Relaxed structures: SiC

The amount of Zn in SiC was varied, by putting it in place of one Si atom (site 4 of 4) in cells of 64 and 16 atoms. In each cell the atoms and the lattice relaxed.

SiC (P63mc), relaxed in PBEsol+D3(BJ) (Quantum ESPRESSO):
{"group": "P6_3mc", "cell": {"a": 3.062, "c": 20.022}, "sites": [["C", "2a", 0, 0, 0.0939], ["C", "2b", "1/3", "2/3", 0.2187], ["C", "2b", "1/3", "2/3", 0.4689], ["C", "2b", "1/3", "2/3", 0.8441], ["Si", "2a", 0, 0, 0.0001], ["Si", "2b", "1/3", "2/3", 0.125], ["Si", "2b", "1/3", "2/3", 0.3752], ["Si", "2b", "1/3", "2/3", 0.7501]]}

SiC (P63mc), relaxed in GAM (VASP):
{"group": "P6_3mc", "cell": {"a": 3.07, "c": 20.076}, "sites": [["C", "2a", 0, 0, 0.0939], ["C", "2b", "1/3", "2/3", 0.2188], ["C", "2b", "1/3", "2/3", 0.4689], ["C", "2b", "1/3", "2/3", 0.8441], ["Si", "2a", 0, 0, 0.0001], ["Si", "2b", "1/3", "2/3", 0.125], ["Si", "2b", "1/3", "2/3", 0.3751], ["Si", "2b", "1/3", "2/3", 0.7501]]}

SiC (P63mc), relaxed in rSCAN (GPAW):
{"group": "P6_3mc", "cell": {"a": 3.08, "c": 20.144}, "sites": [["C", "2a", 0, 0, 0.0939], ["C", "2b", "1/3", "2/3", 0.2187], ["C", "2b", "1/3", "2/3", 0.4689], ["C", "2b", "1/3", "2/3", 0.8441], ["Si", "2a", 0, 0, 0.0001], ["Si", "2b", "1/3", "2/3", 0.125], ["Si", "2b", "1/3", "2/3", 0.3752], ["Si", "2b", "1/3", "2/3", 0.7501]]}

Zn substituting for Si (site 4 of 4) in SiC (P63mc), 3.12% Zn, spin-polarized, relaxed in r2SCAN (VASP):
{"group": "P3m1", "cell": {"a": 6.161, "c": 20.233}, "sites": [["C", "1a", 0, 0, 0.2188], ["C", "1a", 0, 0, 0.4684], ["C", "1a", 0, 0, 0.8514], ["C", "1b", "1/3", "2/3", 0.0952], ["C", "1b", "1/3", "2/3", 0.5896], ["C", "1c", "2/3", "1/3", 0.3434], ["C", "1c", "2/3", "1/3", 0.7187], ["C", "1c", "2/3", "1/3", 0.9696], ["C", "3d", 0.0003, 0.5001, 0.8448], ["C", "3d", 0.1666, 0.3332, 0.3437], ["C", "3d", 0.1678, 0.3357, 0.9707], ["C", "3d", 0.1795, 0.3589, 0.7148], ["C", "3d", 0.3336, 0.1668, 0.0945], ["C", "3d", 0.3341, 0.167, 0.593], ["C", "3d", 0.5001, 0.0001, 0.2189], ["C", "3d", 0.5004, 0.0009, 0.4676], ["Si", "1a", 0, 0, 0.1253], ["Si", "1a", 0, 0, 0.3747], ["Si", "1b", "1/3", "2/3", 0.002], ["Si", "1b", "1/3", "2/3", 0.4975], ["Si", "1c", "2/3", "1/3", 0.2499], ["Si", "1c", "2/3", "1/3", 0.6247], ["Si", "1c", "2/3", "1/3", 0.8761], ["Si", "3d", 0.1661, 0.3321, 0.8771], ["Si", "3d", 0.1666, 0.3332, 0.25], ["Si", "3d", 0.168, 0.336, 0.623], ["Si", "3d", 0.3332, 0.1666, 0.001], ["Si", "3d", 0.3339, 0.1669, 0.4991], ["Si", "3d", 0.5, 0.0001, 0.1256], ["Si", "3d", 0.5003, 0.0006, 0.3743], ["Si", "3d", 0.5012, 0.0024, 0.7515], ["Zn", "1a", 0, 0, 0.7537]]}

Zn substituting for Si (site 4 of 4) in SiC (P63mc), 3.12% Zn, spin-polarized, relaxed in PBEsol (VASP):
{"group": "P3m1", "cell": {"a": 6.167, "c": 20.23}, "sites": [["C", "1a", 0, 0, 0.2187], ["C", "1a", 0, 0, 0.4685], ["C", "1a", 0, 0, 0.8513], ["C", "1b", "1/3", "2/3", 0.0952], ["C", "1b", "1/3", "2/3", 0.5901], ["C", "1c", "2/3", "1/3", 0.3435], ["C", "1c", "2/3", "1/3", 0.7188], ["C", "1c", "2/3", "1/3", 0.9694], ["C", "3d", 0.0004, 0.5002, 0.8448], ["C", "3d", 0.1666, 0.3332, 0.3438], ["C", "3d", 0.1678, 0.3355, 0.9706], ["C", "3d", 0.1779, 0.3559, 0.7154], ["C", "3d", 0.3336, 0.1668, 0.0944], ["C", "3d", 0.3342, 0.1671, 0.5931], ["C", "3d", 0.5001, 0.0001, 0.2189], ["C", "3d", 0.5004, 0.0008, 0.4677], ["Si", "1a", 0, 0, 0.1251], ["Si", "1a", 0, 0, 0.3748], ["Si", "1b", "1/3", "2/3", 0.0017], ["Si", "1b", "1/3", "2/3", 0.4978], ["Si", "1c", "2/3", "1/3", 0.2499], ["Si", "1c", "2/3", "1/3", 0.6249], ["Si", "1c", "2/3", "1/3", 0.8758], ["Si", "3d", 0.1663, 0.3327, 0.8767], ["Si", "3d", 0.1666, 0.3332, 0.25], ["Si", "3d", 0.1678, 0.3356, 0.6235], ["Si", "3d", 0.3333, 0.1666, 0.0007], ["Si", "3d", 0.3339, 0.167, 0.4993], ["Si", "3d", 0.5001, 0.0002, 0.1254], ["Si", "3d", 0.5003, 0.0005, 0.3744], ["Si", "3d", 0.5008, 0.0016, 0.7512], ["Zn", "1a", 0, 0, 0.7531]]}

Zn substituting for Si (site 4 of 4) in SiC (P63mc), 3.12% Zn, spin-polarized, relaxed in GAM (VASP):
{"group": "P3m1", "cell": {"a": 6.151, "c": 20.188}, "sites": [["C", "1a", 0, 0, 0.2188], ["C", "1a", 0, 0, 0.4682], ["C", "1a", 0, 0, 0.8531], ["C", "1b", "1/3", "2/3", 0.0954], ["C", "1b", "1/3", "2/3", 0.5894], ["C", "1c", "2/3", "1/3", 0.3433], ["C", "1c", "2/3", "1/3", 0.7187], ["C", "1c", "2/3", "1/3", 0.9696], ["C", "3d", 0.0005, 0.5002, 0.8449], ["C", "3d", 0.1666, 0.3332, 0.3436], ["C", "3d", 0.1679, 0.3359, 0.971], ["C", "3d", 0.1809, 0.3618, 0.7146], ["C", "3d", 0.3337, 0.1668, 0.0946], ["C", "3d", 0.3341, 0.1671, 0.5928], ["C", "3d", 0.5001, 0.0001, 0.219], ["C", "3d", 0.5004, 0.0009, 0.4674], ["Si", "1a", 0, 0, 0.1253], ["Si", "1a", 0, 0, 0.3745], ["Si", "1b", "1/3", "2/3", 0.0022], ["Si", "1b", "1/3", "2/3", 0.4973], ["Si", "1c", "2/3", "1/3", 0.2499], ["Si", "1c", "2/3", "1/3", 0.6246], ["Si", "1c", "2/3", "1/3", 0.876], ["Si", "3d", 0.1662, 0.3324, 0.8774], ["Si", "3d", 0.1666, 0.3332, 0.2499], ["Si", "3d", 0.1682, 0.3364, 0.6229], ["Si", "3d", 0.3334, 0.1667, 0.001], ["Si", "3d", 0.3339, 0.167, 0.4989], ["Si", "3d", 0.5001, 0.0001, 0.1256], ["Si", "3d", 0.5003, 0.0006, 0.3741], ["Si", "3d", 0.5008, 0.0016, 0.7513], ["Zn", "1a", 0, 0, 0.7541]]}

Zn substituting for Si (site 4 of 4) in SiC (P63mc), 3.12% Zn, spin-polarized, relaxed in HSE06 (VASP):
{"group": "P3m1", "cell": {"a": 6.15, "c": 20.204}, "sites": [["C", "1a", 0, 0, 0.2188], ["C", "1a", 0, 0, 0.4683], ["C", "1a", 0, 0, 0.852], ["C", "1b", "1/3", "2/3", 0.0954], ["C", "1b", "1/3", "2/3", 0.5892], ["C", "1c", "2/3", "1/3", 0.3433], ["C", "1c", "2/3", "1/3", 0.7187], ["C", "1c", "2/3", "1/3", 0.9697], ["C", "3d", 0.0004, 0.5002, 0.845], ["C", "3d", 0.1666, 0.3332, 0.3437], ["C", "3d", 0.168, 0.3359, 0.9709], ["C", "3d", 0.181, 0.362, 0.7144], ["C", "3d", 0.3336, 0.1668, 0.0946], ["C", "3d", 0.3341, 0.1671, 0.5928], ["C", "3d", 0.5001, 0.0001, 0.219], ["C", "3d", 0.5005, 0.001, 0.4674], ["Si", "1a", 0, 0, 0.1253], ["Si", "1a", 0, 0, 0.3746], ["Si", "1b", "1/3", "2/3", 0.0023], ["Si", "1b", "1/3", "2/3", 0.4972], ["Si", "1c", "2/3", "1/3", 0.2499], ["Si", "1c", "2/3", "1/3", 0.6246], ["Si", "1c", "2/3", "1/3", 0.8763], ["Si", "3d", 0.166, 0.332, 0.8774], ["Si", "3d", 0.1666, 0.3332, 0.25], ["Si", "3d", 0.1682, 0.3364, 0.6225], ["Si", "3d", 0.3332, 0.1666, 0.0011], ["Si", "3d", 0.334, 0.167, 0.499], ["Si", "3d", 0.5001, 0.0001, 0.1256], ["Si", "3d", 0.5003, 0.0007, 0.3742], ["Si", "3d", 0.5016, 0.0032, 0.7518], ["Zn", "1a", 0, 0, 0.7544]]}

Zn substituting for Si (site 4 of 4) in SiC (P63mc), 12.5% Zn, relaxed in r2SCAN (VASP):
16
Lattice="3.0721 0 0 -1.5361 2.6605 0 0 0 20.7133" pbc="T T T"
Si 0 0 0.138
C 0 0 2.037
Si 0 1.774 2.657
C 0 1.774 4.552
Si 1.536 0.887 5.177
C 1.536 0.887 7.076
Si 0 1.774 7.696
C 0 1.774 9.589
Si 0 0 10.212
C 0 0 12.106
Si 1.536 0.887 12.743
C 1.536 0.887 14.605
Zn 0 1.774 15.718
C 0 1.774 17.719
Si 1.536 0.887 18.316
C 1.536 0.887 20.229

Zn substituting for Si (site 4 of 4) in SiC (P63mc), 12.5% Zn, relaxed in PBEsol (VASP):
16
Lattice="3.0738 0 0 -1.5369 2.662 0 0 0 20.6958" pbc="T T T"
Si 0 0 0.129
C 0 0 2.03
Si 0 1.775 2.651
C 0 1.775 4.547
Si 1.537 0.887 5.174
C 1.537 0.887 7.073
Si 0 1.775 7.694
C 0 1.775 9.587
Si 0 0 10.212
C 0 0 12.105
Si 1.537 0.887 12.746
C 1.537 0.887 14.608
Zn 0 1.775 15.695
C 0 1.775 17.69
Si 1.537 0.887 18.289
C 1.537 0.887 20.203

Zn substituting for Si (site 4 of 4) in SiC (P63mc), 12.5% Zn, relaxed in PBEsol+D3(BJ) (Quantum ESPRESSO):
16
Lattice="3.054 0 0 -1.527 2.6448 0 0 0 20.5604" pbc="T T T"
Si 0 0 0.128
C 0 0 2.015
Si 0 1.763 2.633
C 0 1.763 4.516
Si 1.527 0.882 5.14
C 1.527 0.882 7.026
Si 0 1.763 7.644
C 0 1.763 9.525
Si 0 0 10.147
C 0 0 12.028
Si 1.527 0.882 12.665
C 1.527 0.882 14.518
Zn 0 1.763 15.591
C 0 1.763 17.571
Si 1.527 0.882 18.168
C 1.527 0.882 20.069

Zn substituting for Si (site 4 of 4) in SiC (P63mc), 12.5% Zn, relaxed in GAM (VASP):
16
Lattice="3.0692 0 0 -1.5346 2.658 0 0 0 20.7891" pbc="T T T"
Si 0 0 0.171
C 0 0 2.065
Si 0 1.772 2.682
C 0 1.772 4.574
Si 1.535 0.886 5.196
C 1.535 0.886 7.091
Si 0 1.772 7.706
C 0 1.772 9.596
Si 0 0 10.215
C 0 0 12.106
Si 1.535 0.886 12.741
C 1.535 0.886 14.601
Zn 0 1.772 15.808
C 0 1.772 17.836
Si 1.535 0.886 18.432
C 1.535 0.886 20.339

Zn substituting for Si (site 4 of 4) in SiC (P63mc), 12.5% Zn, relaxed in rSCAN (GPAW):
16
Lattice="3.074 0 0 -1.537 2.6622 0 0 0 20.7034" pbc="T T T"
Si 0 0 0.132
C 0 0 2.033
Si 0 1.775 2.653
C 0 1.775 4.549
Si 1.537 0.887 5.175
C 1.537 0.887 7.076
Si 0 1.775 7.696
C 0 1.775 9.59
Si 0 0 10.213
C 0 0 12.107
Si 1.537 0.887 12.745
C 1.537 0.887 14.607
Zn 0 1.775 15.702
C 0 1.775 17.701
Si 1.537 0.887 18.299
C 1.537 0.887 20.215
